Relaxed structures: WRh2Cu

In WRh2Cu, every Rh atom was replaced by Ru, Ag or Ir. Each began in the structure of WRh2Cu, and the atoms and the lattice relaxed within its symmetry.

WRh2Cu (I4/mmm), relaxed in LDA (SIESTA):
{"group": "I4/mmm", "cell": {"a": 3.834, "c": 7.202}, "sites": [["Cu", "2b", 0, 0, 0.5], ["Rh", "4d", 0, 0.5, 0.25], ["W", "2a", 0, 0, 0]]}

WRu2Cu (Fm-3m), unstable to distortion according to a learned potential, relaxed in PBEsol (our DFT code):
{"group": "Fm-3m", "cell": {"a": 6.011}, "sites": [["Cu", "4b", 0, 0, 0.5], ["Ru", "8c", 0.25, 0.25, 0.25], ["W", "4a", 0, 0, 0]]}

WRu2Cu (Fm-3m), unstable to distortion according to a learned potential, relaxed in r2SCAN+SOC (our DFT code):
{"group": "Fm-3m", "cell": {"a": 6.035}, "sites": [["Cu", "4b", 0, 0, 0.5], ["Ru", "8c", 0.25, 0.25, 0.25], ["W", "4a", 0, 0, 0]]}

WAg2Cu (I4/mmm), unstable to distortion according to a learned potential, relaxed in PBEsol (our DFT code):
{"group": "I4/mmm", "cell": {"a": 3.953, "c": 7.696}, "sites": [["Ag", "4d", 0, 0.5, 0.25], ["Cu", "2b", 0, 0, 0.5], ["W", "2a", 0, 0, 0]]}

WAg2Cu (I4/mmm), unstable to distortion according to a learned potential, relaxed in r2SCAN+SOC (our DFT code):
{"group": "I4/mmm", "cell": {"a": 3.958, "c": 7.834}, "sites": [["Ag", "4d", 0, 0.5, 0.25], ["Cu", "2b", 0, 0, 0.5], ["W", "2a", 0, 0, 0]]}

WAg2Cu (I4/mmm), unstable to distortion according to a learned potential, relaxed in LDA (SIESTA):
{"group": "I4/mmm", "cell": {"a": 3.939, "c": 7.567}, "sites": [["Ag", "4d", 0, 0.5, 0.25], ["Cu", "2b", 0, 0, 0.5], ["W", "2a", 0, 0, 0]]}

WIr2Cu (I4/mmm), relaxed in PBEsol (our DFT code):
{"group": "I4/mmm", "cell": {"a": 3.882, "c": 7.331}, "sites": [["Cu", "2b", 0, 0, 0.5], ["Ir", "4d", 0, 0.5, 0.25], ["W", "2a", 0, 0, 0]]}

WIr2Cu (I4/mmm), relaxed in r2SCAN+SOC (our DFT code):
{"group": "I4/mmm", "cell": {"a": 3.908, "c": 7.313}, "sites": [["Cu", "2b", 0, 0, 0.5], ["Ir", "4d", 0, 0.5, 0.25], ["W", "2a", 0, 0, 0]]}

WIr2Cu (I4/mmm), relaxed in LDA (SIESTA):
{"group": "I4/mmm", "cell": {"a": 3.869, "c": 7.254}, "sites": [["Cu", "2b", 0, 0, 0.5], ["Ir", "4d", 0, 0.5, 0.25], ["W", "2a", 0, 0, 0]]}

WAg2Cu (I4/mmm), held on the lattice of WRh2Cu, relaxed in r2SCAN (our DFT code):
{"group": "I4/mmm", "cell": {"a": 3.883, "c": 7.234}, "sites": [["Ag", "4d", 0, 0.5, 0.25], ["Cu", "2b", 0, 0, 0.5], ["W", "2a", 0, 0, 0]]}

WAg2Cu (I4/mmm), held on the lattice of WRh2Cu, relaxed in PBEsol (our DFT code):
{"group": "I4/mmm", "cell": {"a": 3.855, "c": 7.247}, "sites": [["Ag", "4d", 0, 0.5, 0.25], ["Cu", "2b", 0, 0, 0.5], ["W", "2a", 0, 0, 0]]}

WAg2Cu (I4/mmm), held on the lattice of WRh2Cu, relaxed in r2SCAN+SOC (our DFT code):
{"group": "I4/mmm", "cell": {"a": 3.884, "c": 7.23}, "sites": [["Ag", "4d", 0, 0.5, 0.25], ["Cu", "2b", 0, 0, 0.5], ["W", "2a", 0, 0, 0]]}

WAg2Cu (I4/mmm), held on the lattice of WRh2Cu, relaxed in LDA (SIESTA):
{"group": "I4/mmm", "cell": {"a": 3.834, "c": 7.202}, "sites": [["Ag", "4d", 0, 0.5, 0.25], ["Cu", "2b", 0, 0, 0.5], ["W", "2a", 0, 0, 0]]}
